Relaxed structures: SiO2

Films of SiO2 with (010) faces were cut to different thicknesses. Each has the bulk's composition, and bare surfaces. The in-plane lattice was held at the bulk's, and all atoms relaxed.

The (010) surface of SiO2 (Cc), 4.4 Å film, relaxed in PBEsol (VASP):
12
Lattice="8.3841 -0.0006 0 -0.1356 5.0831 0 0 0 16.5333" pbc="T T F"
O 5.726 1.087 7.129
O 2.119 3.645 7.129
O 8.115 2.364 7.645
Si 6.582 2.145 8.103
Si 1.263 2.586 8.103
O 1.861 1.096 8.267
O 5.986 3.637 8.266
Si 5.523 0.045 8.43
Si 2.322 4.687 8.43
O 3.855 4.906 8.888
O 6.378 1.103 9.404
O 1.466 3.629 9.404

The (010) surface of SiO2 (Cc), 8.7 Å film, relaxed in PBEsol (VASP):
24
Lattice="8.3841 -0.0006 0 -0.1356 5.0831 0 0 0 20.9005" pbc="T T F"
O 5.388 1.613 6.809
O 8.06 2.023 7.517
O 1.892 3.711 7.501
Si 1.174 2.317 7.77
Si 6.357 2.076 7.91
O 2.167 1.168 8.179
O 6.356 3.614 8.52
Si 2.397 4.742 8.703
O 3.946 4.644 9.025
O 6.338 1.105 9.291
Si 5.543 4.708 9.355
O 1.441 4.293 9.932
O 5.633 4.293 10.968
Si 1.351 4.708 11.545
O 2.146 1.105 11.61
O 8.138 4.644 11.875
Si 6.589 4.741 12.197
O 2.164 3.614 12.381
O 6.36 1.168 12.721
Si 2.165 2.077 12.991
Si 5.366 2.317 13.131
O 3.868 2.023 13.383
O 6.084 3.711 13.399
O 1.196 1.614 14.092

The (010) surface of SiO2 (Cc), 13.1 Å film, relaxed in PBEsol (VASP):
36
Lattice="8.3841 -0.0006 0 -0.1356 5.0831 0 0 0 25.2677" pbc="T T F"
O 5.277 1.791 6.67
O 8.011 2.003 7.281
O 1.805 3.679 7.58
Si 1.101 2.262 7.678
Si 6.313 2.131 7.753
O 2.06 1.127 8.197
O 6.412 3.641 8.429
Si 2.402 4.726 8.713
O 3.972 4.659 8.88
O 6.342 1.126 9.095
Si 5.571 4.731 9.256
O 1.582 4.344 10.054
O 5.629 4.368 10.857
Si 1.294 4.658 11.635
O 1.928 1.089 11.921
O 8.096 4.479 11.884
Si 6.512 4.664 12.173
O 2.143 3.629 12.544
O 6.403 1.087 12.724
Si 2.388 2.122 13.094
O 6.052 3.63 13.347
O 3.972 1.938 13.384
Si 5.554 2.116 13.633
O 1.505 1.826 14.411
O 5.842 1.802 15.214
Si 1.447 2.19 16.012
O 2.082 3.667 16.172
O 8.232 2.117 16.388
Si 6.662 2.184 16.554
O 2.288 1.1 16.839
O 6.185 3.668 17.07
Si 2.053 4.673 17.514
Si 5.225 4.803 17.589
O 6.065 1.137 17.688
O 3.751 4.544 17.986
O 1.017 4.332 18.598
